Relaxed structures: TiW2NbO8

One point defect at a time was put into TiW2NbO8: W vacancy (site 1 of 2); W vacancy (site 2 of 2). The perfect cell has 36 atoms. Its lattice was held, and the atoms relaxed.

TiW2NbO8 (Pmmm), relaxed in PBEsol (VASP):
{"group": "Pmmm", "cell": {"a": 2.813, "b": 6.843, "c": 6.905}, "sites": [["Nb", "1h", 0.5, 0.5, 0.5], ["O", "2o", 0.5, 0.2908, 0], ["O", "2p", 0.5, 0.2105, 0.5], ["O", "2q", 0, 0, 0.215], ["O", "2r", 0, 0.5, 0.2885], ["Ti", "1e", 0, 0.5, 0], ["W", "1b", 0.5, 0, 0], ["W", "1c", 0, 0, 0.5]]}

A neutral W vacancy (site 1 of 2) in TiW2NbO8 (Pmmm), 36-atom cell, relaxed in r2SCAN (VASP):
{"group": "Pmmm", "cell": {"a": 6.857, "b": 6.919, "c": 8.482}, "sites": [["Nb", "1h", 0.5, 0.5, 0.5], ["Nb", "2t", 0.5, 0.5, 0.1595], ["O", "2j", 0.319, 0, 0.5], ["O", "2l", 0.2058, 0.5, 0.5], ["O", "2m", 0, 0.2055, 0], ["O", "2o", 0.5, 0.2838, 0], ["O", "4u", 0, 0.2185, 0.3119], ["O", "4v", 0.5, 0.2955, 0.334], ["O", "4w", 0.2904, 0, 0.1618], ["O", "4x", 0.2121, 0.5, 0.1629], ["Ti", "1b", 0.5, 0, 0], ["Ti", "2s", 0.5, 0, 0.3432], ["W", "1e", 0, 0.5, 0], ["W", "2q", 0, 0, 0.1847], ["W", "2r", 0, 0.5, 0.3286]]}

A neutral W vacancy (site 2 of 2) in TiW2NbO8 (Pmmm), 36-atom cell, relaxed in r2SCAN (VASP):
{"group": "Pmmm", "cell": {"a": 6.857, "b": 6.919, "c": 8.482}, "sites": [["Nb", "1h", 0.5, 0.5, 0.5], ["Nb", "2t", 0.5, 0.5, 0.1544], ["O", "2j", 0.2902, 0, 0.5], ["O", "2l", 0.1886, 0.5, 0.5], ["O", "2m", 0, 0.1753, 0], ["O", "2o", 0.5, 0.279, 0], ["O", "4u", 0, 0.2184, 0.3348], ["O", "4v", 0.5, 0.2932, 0.3396], ["O", "4w", 0.2946, 0, 0.1739], ["O", "4x", 0.2089, 0.5, 0.1783], ["Ti", "1b", 0.5, 0, 0], ["Ti", "2s", 0.5, 0, 0.3325], ["W", "1c", 0, 0, 0.5], ["W", "2q", 0, 0, 0.1753], ["W", "2r", 0, 0.5, 0.3106]]}

A neutral W vacancy (site 2 of 2) in TiW2NbO8 (Pmmm), 36-atom cell, relaxed in PBEsol (VASP):
{"group": "Pmmm", "cell": {"a": 6.843, "b": 6.905, "c": 8.439}, "sites": [["Nb", "1h", 0.5, 0.5, 0.5], ["Nb", "2t", 0.5, 0.5, 0.1589], ["O", "2j", 0.2893, 0, 0.5], ["O", "2l", 0.1905, 0.5, 0.5], ["O", "2m", 0, 0.1772, 0], ["O", "2o", 0.5, 0.2825, 0], ["O", "4u", 0, 0.2172, 0.3348], ["O", "4v", 0.5, 0.2916, 0.3383], ["O", "4w", 0.2941, 0, 0.173], ["O", "4x", 0.2097, 0.5, 0.1788], ["Ti", "1b", 0.5, 0, 0], ["Ti", "2s", 0.5, 0, 0.332], ["W", "1c", 0, 0, 0.5], ["W", "2q", 0, 0, 0.1748], ["W", "2r", 0, 0.5, 0.3121]]}
